Relaxed structures from a DFT study of B on Si's site in SiO2 (P3221)

They can include metastable forms and reference structures, such as a clean host or a free molecule. Learned potentials proposed many of the starting structures, and made any amorphous part.

A periodic cell (BO48Si23, charge -1), relaxed in r2SCAN:
72
Lattice="-4.9196 -8.521 0 -9.8392 0 0 0 0 -10.8317" pbc="T T T"
Si -13.446 -6.267 -10.822
Si -8.601 -6.304 -10.796
Si -10.949 -1.961 -10.789
Si -6.073 -2.018 -10.817
O -7.141 -6.035 -10.17
O -4.593 -1.795 -10.208
O -12.015 -6.064 -10.124
O -9.518 -1.673 -10.115
O -4.676 -6.755 -9.719
O -7.078 -2.486 -9.656
O -9.591 -6.842 -9.646
O -2.134 -2.484 -9.648
Si -6.108 -6.527 -9.03
Si -3.607 -2.279 -9.022
Si -11.044 -6.621 -8.932
Si -8.487 -2.132 -8.924
O -6.625 -7.915 -8.392
O -4.124 -3.67 -8.396
O -11.56 -7.967 -8.281
O -9.049 -3.545 -8.343
O -10.883 -5.4 -7.865
O -6.033 -5.399 -7.879
O -3.559 -1.162 -7.853
O -8.349 -1.046 -7.78
Si -5.062 -4.285 -7.22
Si -9.982 -4.235 -7.225
B -7.495 0 -7.222
Si -2.639 0.001 -7.221
O -13.268 -7.472 -6.665
O -8.479 -7.357 -6.589
O -10.952 -3.119 -6.569
O -5.962 -3.119 -6.58
O -6.648 -0.558 -6.157
O -4.135 -4.978 -6.1
O -9.048 -4.85 -6.046
O -1.705 -0.605 -6.049
Si -13.408 -6.389 -5.519
Si -6.125 -1.903 -5.509
Si -8.528 -6.241 -5.419
Si -1.187 -1.994 -5.414
O -12 -6.034 -4.786
O -7.056 -6.037 -4.793
O -4.671 -1.683 -4.796
O -9.593 -1.771 -4.726
O -4.6 -6.848 -4.328
O -7.093 -2.464 -4.317
O -2.219 -2.486 -4.274
O -9.514 -6.725 -4.233
Si -6.03 -6.558 -3.653
Si -10.994 -6.5 -3.625
Si -8.524 -2.256 -3.62
Si -3.678 -2.217 -3.647
O -11.481 -7.885 -2.954
O -6.599 -7.908 -2.97
O -4.184 -3.6 -2.993
O -9.007 -3.643 -2.937
O -10.942 -5.354 -2.476
O -5.943 -5.443 -2.48
O -3.567 -1.125 -2.458
O -8.438 -1.141 -2.449
Si -7.538 -8.52 -1.805
Si -5.06 -4.27 -1.815
Si -9.982 -4.249 -1.795
Si -7.501 0 -1.806
O -13.36 -7.379 -1.165
O -8.488 -7.393 -1.156
O -6.019 -3.162 -1.137
O -10.863 -3.073 -1.133
O -4.09 -4.879 -0.671
O -6.564 -0.634 -0.654
O -9.113 -4.922 -0.614
O -1.683 -0.612 -0.638

A periodic cell (BO48Si23, charge +1, atomic moments summing to 1.8 μB), relaxed in r2SCAN:
72
Lattice="-4.9196 -8.521 0 -9.8392 0 0 0 0 -10.8317" pbc="T T T"
Si -3.64 -6.287 -10.824
Si -1.136 -1.931 -10.798
O -7.133 -6.025 -10.196
O -4.599 -1.798 -10.202
O -12.053 -6.111 -10.082
O -9.53 -1.639 -10.117
O -9.574 -6.838 -9.665
O -4.685 -6.796 -9.712
O -7.077 -2.481 -9.67
O -2.127 -2.474 -9.641
Si -10.988 -6.549 -8.957
Si -6.129 -6.547 -9.047
Si -3.603 -2.28 -9.019
Si -8.499 -2.151 -8.983
O -6.653 -7.927 -8.402
O -4.113 -3.687 -8.414
O -9.044 -3.499 -8.292
O -11.505 -7.927 -8.222
O -10.862 -5.382 -7.855
O -6.035 -5.423 -7.889
O -3.594 -1.17 -7.841
O -8.293 -1 -7.842
Si -5.053 -4.316 -7.26
B -12.375 -8.517 -7.215
Si -9.98 -4.208 -7.179
Si -2.666 0 -7.222
O -13.216 -7.491 -6.621
O -8.511 -7.352 -6.598
O -10.972 -3.107 -6.552
O -5.94 -3.146 -6.588
O -6.599 -0.596 -6.202
O -4.116 -5.005 -6.135
O -9.041 -4.838 -6.027
O -1.728 -0.594 -6.046
Si -13.41 -6.363 -5.461
Si -6.072 -1.975 -5.492
Si -8.523 -6.241 -5.419
Si -1.211 -1.976 -5.399
O -11.989 -6.04 -4.77
O -7.046 -6.041 -4.802
O -4.658 -1.688 -4.779
O -9.602 -1.736 -4.741
O -7.134 -2.421 -4.364
O -4.609 -6.884 -4.335
O -9.514 -6.724 -4.234
O -2.213 -2.487 -4.245
Si -6.055 -6.589 -3.649
Si -10.972 -6.5 -3.591
Si -8.559 -2.241 -3.622
Si -3.668 -2.231 -3.611
O -11.48 -7.889 -2.957
O -6.617 -7.948 -2.995
O -9.017 -3.637 -2.953
O -4.198 -3.625 -3.001
O -5.927 -5.484 -2.474
O -10.948 -5.347 -2.454
O -8.441 -1.14 -2.449
O -3.587 -1.15 -2.416
Si -7.557 -8.519 -1.806
Si -5.059 -4.297 -1.813
Si -9.986 -4.223 -1.794
Si -7.502 -0.003 -1.808
O -13.359 -7.383 -1.168
O -8.501 -7.362 -1.198
O -6.024 -3.177 -1.151
O -10.861 -3.036 -1.143
O -4.093 -4.886 -0.654
O -6.564 -0.638 -0.655
O -9.127 -4.892 -0.603
O -1.703 -0.572 -0.617
Si -8.587 -6.285 0.001
Si -6.056 -2.025 -0.015

A periodic cell (BO48Si23, charge +3), relaxed in r2SCAN:
72
Lattice="-4.9196 -8.521 0 -9.8392 0 0 0 0 -10.8317" pbc="T T T"
Si -8.506 -6.295 -10.735
O -9.543 -2.128 -10.394
O -12.045 -6.047 -10.158
O -7.052 -2.925 -10.147
O -4.706 -1.727 -10.091
O -7.144 -5.931 -9.982
Si -8.575 -3.331 -9.965
O -9.617 -6.814 -9.713
O -4.666 -6.701 -9.718
O -2.221 -2.544 -9.726
Si -11.036 -6.512 -9.014
Si -3.64 -2.277 -9.006
Si -6.043 -6.499 -8.927
O -8.935 -3.911 -8.534
O -6.555 -7.935 -8.388
O -4.126 -3.675 -8.371
O -11.519 -7.9 -8.262
O -10.941 -5.422 -7.84
O -3.517 -1.169 -7.834
O -5.86 -5.499 -7.673
O -9.226 -0.599 -7.46
Si -9.929 -4.282 -7.297
Si -5.015 -4.229 -7.151
Si -2.598 -0.002 -7.22
B -11.95 -8.431 -7.15
O -13.517 -8.129 -7.005
O -10.772 -3.008 -6.773
O -8.435 -7.343 -6.626
O -6.02 -3.081 -6.606
O -9.044 -4.841 -6.076
O -6.607 -0.606 -6.138
O -1.673 -0.595 -6.024
O -4.022 -4.607 -5.913
Si -10.958 -2.023 -5.507
Si -8.559 -6.241 -5.446
Si -6.1 -2 -5.425
O -7.146 -5.984 -4.715
O -9.562 -1.815 -4.746
O -4.665 -1.716 -4.746
Si -3.664 -5.194 -4.483
O -9.635 -6.799 -4.375
O -2.193 -2.616 -4.435
O -11.982 -5.621 -4.321
O -7.102 -2.471 -4.273
O -4.627 -6.399 -4.053
Si -3.568 -2.235 -3.708
Si -8.544 -2.269 -3.584
Si -10.925 -6.535 -3.47
Si -6.169 -6.429 -3.528
O -4.057 -3.89 -3.286
O -11.561 -7.929 -2.998
O -6.564 -7.876 -2.961
O -8.989 -3.667 -2.874
O -3.427 -1.224 -2.468
O -8.505 -1.157 -2.424
O -6.17 -5.291 -2.348
O -10.55 -5.679 -2.134
Si -5.039 -4.257 -1.873
Si -12.495 -8.518 -1.805
Si -2.559 -0.001 -1.803
Si -9.957 -4.256 -1.747
O -5.63 -2.828 -1.5
O -11.088 -3.224 -1.267
O -13.419 -7.345 -1.202
O -8.358 -7.301 -1.147
O -4.077 -4.84 -0.737
O -6.659 -0.596 -0.606
O -1.646 -0.64 -0.639
O -8.987 -4.636 -0.329
Si -6.005 -1.989 -0.152
Si -1.25 -2.091 -0.082
Si -3.639 -6.243 -0.033

A periodic cell (BO48Si23, atomic moments summing to 0.9 μB), relaxed in r2SCAN:
72
Lattice="-4.9196 -8.521 0 -9.8392 0 0 0 0 -10.8317" pbc="T T T"
Si -8.606 -6.306 -10.816
Si -3.63 -6.282 -10.829
Si -1.121 -1.936 -10.791
O -7.154 -6.035 -10.18
O -4.585 -1.808 -10.219
O -12.048 -6.097 -10.089
O -9.519 -1.647 -10.112
O -9.592 -6.873 -9.662
O -4.693 -6.775 -9.722
O -7.065 -2.467 -9.653
O -2.119 -2.473 -9.637
Si -6.128 -6.536 -9.04
Si -3.6 -2.282 -9.027
Si -8.485 -2.145 -8.96
Si -11.017 -6.595 -8.944
O -6.644 -7.918 -8.39
O -4.107 -3.683 -8.41
O -11.554 -7.966 -8.262
O -9.034 -3.521 -8.311
O -10.853 -5.405 -7.861
O -6.037 -5.404 -7.891
O -3.587 -1.165 -7.854
O -8.359 -1.03 -7.785
B -12.42 -8.518 -7.22
Si -5.053 -4.3 -7.249
Si -9.973 -4.228 -7.198
Si -2.66 -0.004 -7.221
O -13.253 -7.464 -6.671
O -8.506 -7.365 -6.584
O -10.963 -3.127 -6.562
O -5.941 -3.123 -6.599
O -6.665 -0.583 -6.18
O -4.126 -4.993 -6.123
O -1.72 -0.61 -6.054
O -9.031 -4.846 -6.036
Si -13.404 -6.373 -5.492
Si -6.105 -1.947 -5.504
Si -8.52 -6.245 -5.413
Si -1.21 -1.997 -5.409
O -7.039 -6.051 -4.806
O -11.986 -6.044 -4.791
O -4.681 -1.662 -4.787
O -9.611 -1.77 -4.728
O -7.128 -2.456 -4.356
O -4.597 -6.878 -4.339
O -2.239 -2.496 -4.273
O -9.507 -6.712 -4.221
Si -6.035 -6.587 -3.656
Si -10.983 -6.491 -3.609
Si -8.548 -2.258 -3.619
Si -3.689 -2.221 -3.632
O -11.477 -7.881 -2.958
O -6.607 -7.944 -2.994
O -4.223 -3.609 -3.017
O -9.002 -3.649 -2.931
O -5.932 -5.484 -2.475
O -10.957 -5.338 -2.47
O -8.431 -1.141 -2.459
O -3.579 -1.144 -2.434
Si -5.066 -4.291 -1.821
Si -9.99 -4.237 -1.788
Si -7.493 -0.004 -1.811
Si -2.629 0 -1.811
O -13.356 -7.393 -1.163
O -8.496 -7.372 -1.194
O -6.031 -3.188 -1.137
O -10.852 -3.039 -1.139
O -4.083 -4.886 -0.678
O -6.555 -0.643 -0.662
O -9.15 -4.916 -0.587
O -1.698 -0.582 -0.622
Si -6.058 -2.029 -0.004

A periodic cell (BO48Si23, charge +2, atomic moments summing to 0.8 μB), relaxed in r2SCAN:
72
Lattice="-4.9196 -8.521 0 -9.8392 0 0 0 0 -10.8317" pbc="T T T"
Si -8.515 -6.31 -10.716
O -9.544 -2.144 -10.392
O -12.034 -6.06 -10.161
O -7.053 -2.926 -10.135
O -4.696 -1.73 -10.103
O -7.144 -5.928 -9.986
Si -8.575 -3.34 -9.948
O -9.621 -6.825 -9.7
O -4.675 -6.699 -9.727
O -2.226 -2.541 -9.722
Si -11.064 -6.599 -8.982
Si -3.648 -2.278 -8.998
Si -6.046 -6.517 -8.923
O -8.935 -3.929 -8.524
O -6.579 -7.943 -8.406
O -4.151 -3.678 -8.38
O -11.536 -7.974 -8.302
O -10.956 -5.448 -7.85
O -3.519 -1.183 -7.824
O -5.866 -5.506 -7.675
O -8.709 -0.414 -7.432
Si -9.957 -4.307 -7.303
B -12.173 -8.469 -7.189
Si -2.598 -0.005 -7.224
Si -5.031 -4.23 -7.147
O -13.462 -7.748 -6.779
O -10.785 -3.022 -6.783
O -8.441 -7.345 -6.632
O -6.033 -3.094 -6.599
O -6.602 -0.567 -6.152
O -9.082 -4.856 -6.065
O -1.67 -0.591 -6.034
O -4.011 -4.607 -5.924
Si -8.57 -6.256 -5.453
Si -10.963 -2.016 -5.529
Si -6.137 -1.939 -5.472
O -4.691 -1.715 -4.758
O -7.148 -5.994 -4.73
O -9.589 -1.833 -4.729
Si -3.657 -5.198 -4.499
O -2.213 -2.616 -4.463
O -9.617 -6.809 -4.349
O -11.975 -5.618 -4.315
O -7.109 -2.469 -4.291
O -4.626 -6.392 -4.052
Si -3.587 -2.228 -3.738
Si -8.544 -2.279 -3.599
Si -10.925 -6.544 -3.473
Si -6.171 -6.423 -3.54
O -4.055 -3.892 -3.301
O -11.569 -7.931 -2.994
O -6.56 -7.865 -2.955
O -8.993 -3.672 -2.865
O -3.429 -1.219 -2.491
O -6.176 -5.277 -2.368
O -8.507 -1.17 -2.427
O -10.55 -5.693 -2.133
Si -5.032 -4.256 -1.888
Si -7.583 -0.007 -1.808
Si -2.56 -0.007 -1.81
Si -9.949 -4.275 -1.735
O -5.632 -2.839 -1.488
O -11.089 -3.251 -1.255
O -13.424 -7.359 -1.196
O -8.355 -7.318 -1.132
O -4.078 -4.859 -0.756
O -1.642 -0.665 -0.66
O -6.66 -0.608 -0.617
O -8.979 -4.642 -0.317
Si -1.249 -2.109 -0.078
Si -6.007 -1.993 -0.143
Si -3.629 -6.252 -0.023

A periodic cell (BO108Si53, charge -1), relaxed in r2SCAN:
162
Lattice="7.3794 -4.2605 -10.8317 0 8.521 -10.8317 7.3794 4.2605 10.8317" pbc="T T T"
O 8.866 5.312 -17.492
O 5.655 3.656 -16.871
Si 6.199 2.278 -16.236
O 7.637 2.512 -15.571
O 7.694 5.937 -15.156
Si 8.688 2.009 -14.458
Si 6.261 6.218 -14.491
Si 11.14 6.249 -14.45
O 8.186 0.614 -13.805
O 5.699 4.857 -13.821
O 10.634 4.867 -13.79
O 8.758 3.105 -13.266
O 6.331 7.339 -13.319
O 11.215 7.366 -13.275
Si 7.255 -0.001 -12.637
Si 4.764 4.267 -12.643
Si 9.689 4.256 -12.635
O 6.308 1.143 -12
O 3.835 5.415 -12.001
O 8.749 5.402 -11.999
O 8.184 -0.616 -11.467
O 5.698 3.641 -11.478
O 10.616 3.647 -11.456
O 3.252 7.913 -11.484
O 8.152 7.899 -11.472
O 13.076 7.923 -11.452
Si 6.228 2.261 -10.835
Si 11.141 2.263 -10.82
Si 3.76 6.531 -10.824
Si 8.684 6.518 -10.832
Si 13.641 6.562 -10.783
O 7.686 2.495 -10.188
O 5.237 6.753 -10.208
O 10.146 6.754 -10.196
O 7.636 -2.517 -9.705
O 5.223 1.756 -9.672
O 10.145 1.76 -9.651
O 2.761 6.037 -9.67
O 7.689 6.017 -9.662
O 12.61 6.037 -9.646
Si 6.199 -2.28 -9.037
Si 3.764 1.999 -9.029
Si 8.679 1.984 -9.018
Si 6.221 6.253 -9.03
Si 11.142 6.255 -9.023
Si 1.355 6.391 -8.932
O 8.156 0.597 -8.39
O 5.703 4.863 -8.395
O 10.61 4.87 -8.385
O 8.145 9.129 -8.385
O 13.037 9.123 -8.401
O 3.206 9.067 -8.291
O 6.267 -1.157 -7.879
O 3.827 3.111 -7.861
O 8.743 3.105 -7.853
O 6.285 7.361 -7.858
O 11.179 7.367 -7.85
O 1.486 7.471 -7.783
Si 7.238 -0.048 -7.22
Si 4.757 4.269 -7.22
Si 9.673 4.258 -7.216
B 2.347 8.521 -7.221
Si 7.202 8.52 -7.222
Si 12.117 8.52 -7.221
O 6.314 1.108 -6.568
O 11.206 1.15 -6.582
O 3.843 5.421 -6.591
O 8.735 5.404 -6.576
O 13.647 5.417 -6.565
O 6.285 9.68 -6.587
O 11.179 9.674 -6.593
O 8.17 -0.714 -6.095
O 3.228 -0.612 -6.057
O 5.704 3.627 -6.072
O 0.775 3.662 -6.051
O 8.143 7.91 -6.056
O 3.201 7.973 -6.147
O 10.607 3.645 -6.048
Si 8.734 -2.131 -5.51
Si 3.713 6.625 -5.5
Si 3.762 -1.996 -5.42
Si 6.23 2.248 -5.428
Si 1.299 2.276 -5.426
Si 11.143 2.26 -5.413
Si 8.651 6.525 -5.412
O 5.23 -1.778 -4.797
O 10.139 -1.777 -4.771
O 2.765 2.498 -4.792
O 7.688 2.493 -4.783
O 12.602 2.503 -4.77
O 5.175 6.816 -4.789
O 10.107 6.763 -4.762
O 5.225 1.759 -4.257
O 7.629 6.039 -4.26
O 12.569 6.016 -4.251
O 2.745 6.063 -4.307
O 10.147 1.764 -4.239
O 5.237 10.286 -4.236
O 10.146 10.285 -4.247
Si 3.762 1.997 -3.623
Si 8.681 1.992 -3.611
Si 13.607 1.999 -3.607
Si 6.162 6.301 -3.627
Si 11.118 6.262 -3.605
Si 8.684 10.522 -3.611
O 3.238 0.612 -2.986
O 8.157 0.616 -2.966
O 13.08 0.618 -2.964
O 5.665 4.909 -2.967
O 10.592 4.877 -2.968
O 8.154 9.141 -2.97
O 3.817 3.115 -2.458
O 8.727 3.113 -2.445
O 13.687 3.117 -2.443
O 6.261 7.41 -2.445
O 11.195 7.379 -2.438
O 8.748 11.639 -2.445
Si 2.309 0.003 -1.808
Si 7.217 -0.017 -1.814
Si 12.143 -0.007 -1.8
Si 4.747 4.26 -1.805
Si 9.657 4.26 -1.805
Si 7.216 8.538 -1.797
O 6.262 1.111 -1.167
O 11.195 1.143 -1.175
O 1.378 1.156 -1.18
O 3.818 5.406 -1.154
O 8.726 5.409 -1.166
O 6.331 9.704 -1.126
O 5.661 3.61 -0.641
O 10.589 3.643 -0.64
O 8.153 7.905 -0.642
Si 1.307 2.248 0.016
Si 6.161 2.219 0.016
Si 11.117 2.257 -0.006
Si 8.68 6.528 0.001
O 7.629 2.479 0.649
O 12.568 2.502 0.642
O 5.225 6.761 0.647
O 10.147 6.756 0.629
O 2.743 2.453 0.697
O 7.694 11.103 0.714
O 5.175 1.703 1.179
O 10.107 1.753 1.15
O 7.689 6.026 1.173
Si 8.651 1.994 1.801
Si 6.23 6.272 1.818
Si 3.712 1.895 1.89
O 10.61 4.875 2.438
O 5.705 4.894 2.463
O 8.173 9.234 2.487
O 3.842 3.102 2.978
O 8.734 3.118 2.963
O 6.314 7.413 2.957
Si 4.756 4.252 3.609
Si 9.673 4.262 3.605
Si 7.239 8.569 3.609
O 8.743 5.416 4.24
O 5.7 3.655 4.785
Si 6.22 2.266 5.418
O 7.689 2.5 6.05
O 7.685 6.024 6.576

A periodic cell (BO108Si53, charge +3), relaxed in r2SCAN:
162
Lattice="7.3794 -4.2605 -10.8317 0 8.521 -10.8317 7.3794 4.2605 10.8317" pbc="T T T"
O 8.111 3.568 -18.262
O 8.793 4.597 -17.984
O 5.669 3.588 -16.916
Si 6.223 2.17 -16.365
O 7.661 2.441 -15.681
O 7.711 6.418 -14.922
Si 8.666 2.015 -14.48
Si 6.178 6.314 -14.386
Si 11.147 6.403 -14.306
O 10.507 4.996 -13.859
O 8.195 0.63 -13.807
O 5.903 4.83 -13.849
O 8.689 3.167 -13.352
O 6.129 7.449 -13.207
O 11.332 7.348 -13.013
Si 4.881 4.206 -12.751
Si 9.624 4.298 -12.689
Si 7.262 -0.001 -12.64
O 3.952 5.433 -12.258
O 6.314 1.132 -11.992
O 8.682 5.412 -12.002
O 10.597 3.668 -11.563
O 8.209 7.932 -11.584
O 8.209 -0.629 -11.483
O 5.69 3.634 -11.484
O 3.123 7.786 -11.419
O 13.285 7.953 -11.427
Si 3.764 6.381 -10.967
Si 11.118 2.298 -10.89
Si 8.665 6.545 -10.857
Si 8.662 -2.021 -10.811
Si 6.227 2.257 -10.836
O 7.681 2.517 -10.2
O 5.116 6.676 -10.163
O 10.115 6.782 -10.215
O 2.756 5.536 -9.989
O 5.218 1.77 -9.668
O 10.135 1.775 -9.719
O 12.569 6.038 -9.708
O 7.633 6.121 -9.702
O 7.651 -2.449 -9.625
Si 8.687 2.004 -9.051
Si 11.11 6.269 -9.054
Si 3.79 1.996 -8.973
Si 6.184 6.255 -9.022
Si 6.231 -2.183 -8.911
O 8.155 0.622 -8.397
O 5.756 4.851 -8.354
O 10.611 4.873 -8.432
O 8.1 9.155 -8.388
O 13.066 9.181 -8.354
O 3.434 9.056 -8.316
O 8.757 3.097 -7.866
O 6.216 7.391 -7.873
O 11.184 7.389 -7.895
O 3.837 3.143 -7.835
O 6.426 -1.18 -7.652
Si 9.689 4.258 -7.257
Si 7.244 0.12 -7.167
Si 4.774 4.292 -7.202
Si 7.175 8.519 -7.223
Si 12.111 8.517 -7.226
B 2.945 8.574 -7.197
O 13.786 5.424 -6.792
O 11.219 1.112 -6.609
O 6.238 1.261 -6.626
O 8.746 5.401 -6.629
O 3.879 5.501 -6.601
O 6.214 9.642 -6.568
O 11.189 9.65 -6.556
O 0.768 3.631 -6.051
O 10.64 3.645 -6.097
O 8.111 7.888 -6.064
O 3.376 7.965 -6.126
O 3.237 -0.618 -6.022
O 5.625 3.712 -5.957
O 8.223 -0.219 -5.902
Si 11.172 2.261 -5.474
Si 8.681 6.507 -5.458
Si 3.736 -2.012 -5.395
Si 1.306 2.252 -5.394
Si 6.143 2.303 -5.391
Si 3.841 6.557 -5.388
O 12.599 2.489 -4.778
O 10.146 6.737 -4.823
O 5.193 -1.78 -4.74
O 2.754 2.487 -4.727
O 7.603 2.542 -4.72
O 5.252 6.828 -4.664
O 10.139 -1.275 -4.454
Si 8.611 -0.85 -4.503
O 12.584 5.833 -4.429
O 10.113 1.763 -4.326
O 7.709 5.966 -4.28
O 2.759 6.124 -4.294
O 5.119 10.37 -4.282
O 5.194 1.703 -4.232
O 10.119 10.254 -4.237
Si 8.694 2.065 -3.669
Si 11.173 6.175 -3.715
Si 3.741 1.96 -3.561
Si 13.606 2.001 -3.608
Si 6.287 6.199 -3.579
Si 8.669 10.492 -3.594
O 8.201 0.409 -3.248
O 13.068 0.623 -2.963
O 5.708 4.816 -3.003
O 10.596 4.829 -3.014
O 3.225 0.585 -2.893
O 8.211 9.106 -2.866
O 11.361 7.309 -2.578
O 8.78 3.027 -2.387
O 3.842 3.078 -2.397
O 13.692 3.123 -2.449
O 8.688 11.624 -2.448
O 6.485 7.203 -2.297
Si 2.248 -0.04 -1.766
Si 7.196 -0.008 -1.836
Si 4.761 4.262 -1.812
Si 9.698 4.26 -1.804
Si 7.197 8.529 -1.781
Si 12.261 0.055 -1.692
O 6.492 1.323 -1.322
O 3.838 5.438 -1.219
O 8.778 5.494 -1.226
O 6.135 9.598 -1.239
O 1.312 1.096 -1.115
O 11.367 1.217 -1.034
O 5.717 3.713 -0.624
O 10.589 3.69 -0.59
O 8.199 8.113 -0.366
Si 6.177 10.729 -0.058
Si 6.296 2.332 -0.046
Si 11.171 2.345 0.108
Si 8.692 6.457 0.055
O 7.708 10.628 0.487
O 5.192 6.817 0.61
O 2.753 2.373 0.681
O 7.717 2.563 0.658
O 10.111 6.758 0.712
O 12.573 2.685 0.839
Si 8.608 9.372 0.895
O 5.261 1.707 1.041
O 7.601 5.979 1.105
O 10.142 1.773 1.211
Si 3.849 1.961 1.767
Si 8.677 2.012 1.842
Si 6.137 6.214 1.77
O 5.617 4.803 2.332
O 8.211 8.733 2.287
O 10.635 4.872 2.478
O 3.877 3.014 2.984
O 8.742 3.117 3.015
O 6.229 7.25 3.011
Si 4.774 4.224 3.583
Si 9.688 4.259 3.641
Si 7.234 8.391 3.553
O 8.758 5.417 4.256
O 5.759 3.664 4.731
Si 6.186 2.264 5.407
O 7.637 2.399 6.085
O 7.681 6.001 6.589

A periodic cell (BO108Si53, charge +2, atomic moments summing to 0.8 μB), relaxed in r2SCAN:
162
Lattice="7.3794 -4.2605 -10.8317 0 8.521 -10.8317 7.3794 4.2605 10.8317" pbc="T T T"
O 8.809 5.026 -17.662
O 5.69 3.607 -16.906
Si 6.248 2.205 -16.342
O 7.672 2.452 -15.643
O 7.706 6.404 -14.914
Si 8.695 2.013 -14.477
Si 6.171 6.302 -14.39
Si 11.156 6.38 -14.309
O 5.888 4.812 -13.876
O 8.232 0.617 -13.809
O 10.518 4.982 -13.845
O 8.71 3.143 -13.317
O 6.135 7.419 -13.192
O 11.368 7.324 -13.016
Si 4.886 4.208 -12.752
Si 9.641 4.284 -12.675
Si 7.297 0.001 -12.641
O 3.987 5.458 -12.259
O 6.344 1.142 -12.004
O 8.702 5.407 -11.997
O 8.218 7.926 -11.583
O 8.229 -0.616 -11.47
O 5.714 3.641 -11.494
O 10.619 3.67 -11.541
O 3.137 7.801 -11.43
O 13.269 7.971 -11.398
Si 3.775 6.403 -10.965
Si 11.124 2.291 -10.872
Si 8.668 6.537 -10.851
Si 13.552 6.482 -10.882
Si 6.24 2.259 -10.843
O 7.678 2.522 -10.177
O 10.108 6.778 -10.19
O 5.115 6.709 -10.146
O 2.759 5.539 -10.013
O 5.21 1.774 -9.691
O 10.137 1.784 -9.7
O 12.563 6.024 -9.713
O 7.619 6.101 -9.719
O 7.671 -2.448 -9.633
Si 3.791 2.006 -8.979
Si 8.69 2.008 -9.034
Si 6.182 6.259 -9.016
Si 11.115 6.269 -9.035
Si 6.247 -2.201 -8.934
O 8.165 0.623 -8.384
O 5.73 4.852 -8.374
O 10.617 4.874 -8.405
O 8.139 9.132 -8.397
O 13.071 9.179 -8.367
O 3.4 9.028 -8.32
O 6.264 7.372 -7.852
O 11.206 7.388 -7.883
O 3.843 3.132 -7.824
O 8.756 3.101 -7.848
O 6.41 -1.173 -7.684
O 1.299 8.079 -7.451
Si 7.244 0.102 -7.172
Si 4.769 4.303 -7.196
Si 9.687 4.261 -7.235
Si 7.205 8.52 -7.222
Si 12.141 8.523 -7.222
B 2.76 8.572 -7.197
O 13.796 5.44 -6.763
O 11.221 1.123 -6.621
O 6.244 1.242 -6.617
O 8.742 5.407 -6.611
O 3.887 5.497 -6.58
O 6.265 9.67 -6.592
O 11.205 9.656 -6.562
O 0.783 3.636 -6.059
O 10.628 3.642 -6.069
O 3.402 8.01 -6.127
O 3.237 -0.612 -6.04
O 5.661 3.71 -5.985
O 8.138 7.908 -6.048
O 8.219 -0.249 -5.906
Si 11.169 2.252 -5.467
Si 3.737 -2.006 -5.409
Si 1.311 2.251 -5.412
Si 6.156 2.305 -5.4
Si 8.685 6.519 -5.44
Si 3.828 6.629 -5.421
O 12.589 2.482 -4.757
O 10.154 6.738 -4.813
O 5.185 -1.763 -4.732
O 2.758 2.476 -4.745
O 7.617 2.534 -4.724
O 5.255 6.847 -4.671
Si 8.609 -0.873 -4.506
O 10.139 -1.278 -4.43
O 12.599 5.863 -4.407
O 10.115 1.736 -4.322
O 7.709 5.987 -4.261
O 2.784 6.139 -4.29
O 5.115 10.335 -4.299
O 10.11 10.267 -4.253
O 5.202 1.725 -4.235
Si 8.697 2.048 -3.665
Si 11.184 6.181 -3.704
Si 3.745 1.97 -3.572
Si 13.62 2 -3.604
Si 6.27 6.218 -3.583
Si 8.669 10.507 -3.593
O 8.189 0.399 -3.248
O 5.706 4.835 -2.988
O 10.6 4.829 -3.016
O 3.24 0.591 -2.904
O 13.096 0.619 -2.949
O 8.22 9.116 -2.862
O 11.345 7.309 -2.55
O 8.789 3.022 -2.39
O 3.834 3.092 -2.413
O 13.724 3.121 -2.446
O 8.701 11.636 -2.446
O 6.475 7.222 -2.295
Si 2.261 -0.022 -1.77
Si 7.191 -0.022 -1.829
Si 4.758 4.261 -1.806
Si 9.702 4.262 -1.807
Si 7.192 8.544 -1.784
Si 12.267 0.053 -1.692
O 6.479 1.303 -1.321
O 3.834 5.43 -1.199
O 8.789 5.502 -1.223
O 6.141 9.628 -1.25
O 1.331 1.119 -1.127
O 11.346 1.214 -1.065
O 5.706 3.687 -0.624
O 10.597 3.692 -0.595
O 8.189 8.124 -0.364
Si 1.314 2.25 0.031
Si 6.271 2.304 -0.031
Si 11.183 2.34 0.09
Si 8.697 6.474 0.053
O 7.705 10.641 0.483
O 7.708 2.534 0.65
O 5.202 6.799 0.623
O 2.783 2.386 0.675
O 10.115 6.784 0.71
O 12.598 2.659 0.793
Si 8.609 9.394 0.896
O 5.255 1.67 1.052
O 7.616 5.99 1.112
O 10.153 1.781 1.2
Si 3.829 1.89 1.802
Si 8.686 2.001 1.828
Si 6.155 6.218 1.788
O 8.222 8.769 2.296
O 5.66 4.812 2.37
O 10.63 4.874 2.453
O 3.891 3.019 2.966
O 8.742 3.113 2.998
O 6.242 7.281 3.005
Si 4.77 4.216 3.582
Si 9.688 4.259 3.62
Si 7.243 8.42 3.56
O 8.759 5.422 4.231
O 5.732 3.668 4.759
Si 6.183 2.262 5.403
O 7.621 2.421 6.106
O 7.679 5.995 6.563
